Computed properties of Pt2CuIn4 (R-3m)

The starting structure is a calculated one from the Alexandria database (agm002268587).

How was it computed?
Structure relaxed by r2SCAN in our DFT code. Relaxed separately: PBEsol (our DFT code) and the machine-learned potential PET-OMAD-S.

Computing times, on virtual CPUs of a shared AMD EPYC server
Method | k-points | One run
r2SCAN (our DFT code) | 10×10×10 | 1.8 min on 1 CPU
r2SCAN (VASP) | 10×10×10 | not given
PBEsol (our DFT code) | 10×10×10 | 62 s on 1 CPU
r2SCAN+SOC (our DFT code) | 10×10×10 | 77 s on 4 CPUs
HSE06 (our DFT code) | 10×10×10 | 50 s on 16 CPUs
HSEsol (our DFT code) | 10×10×10 | 71 s on 16 CPUs
PET-OMAD-S | n/a | under 1 s on 1 CPU
One run is the wall time to compute the 7-atom cell from scratch, at fixed geometry with those k-points, plus any analysis of its bands, orbitals and charges, which differs between methods.

The density of states is a broadened average over interpolated bands, and can be 20% or more from the value at the Fermi level itself.

Where are the atoms?
{"space_group": "R-3m (No. 166, hexagonal axes)", "abc_angstrom": [4.315, 4.315, 27.085], "angles": [90, 90, 120], "sites": [["Cu", "3a", 0, 0, 0], ["In", "6c", 0, 0, 0.1996], ["In", "6c", 0, 0, 0.3806], ["Pt", "6c", 0, 0, 0.0945]]}

What does the calculation predict?
Formation energy (eV/atom): r2SCAN gives −0.412, PBEsol gives −0.310, PET-OMAD-S gives −0.307
Volume per atom (Å³): r2SCAN gives 20.80, PBEsol gives 20.44, PET-OMAD-S gives 20.46
Bulk modulus (GPa): PBEsol gives 97, PET-OMAD-S gives 92
Density of states at E_F (states/eV per atom): r2SCAN gives 0.42, PBEsol gives 0.44
Shear modulus (GPa): PBEsol gives 20, PET-OMAD-S gives 18
Debye temperature from elasticity (K): PBEsol gives 170, PET-OMAD-S gives 160
Highest phonon at Γ (cm⁻¹): PBEsol gives 220, PET-OMAD-S gives 218

It has no band gap in r2SCAN. It has none in HSE06 or HSEsol either.

What is known of its stability?
At 0 K, PBEsol finds no imaginary vibration at the zone centre.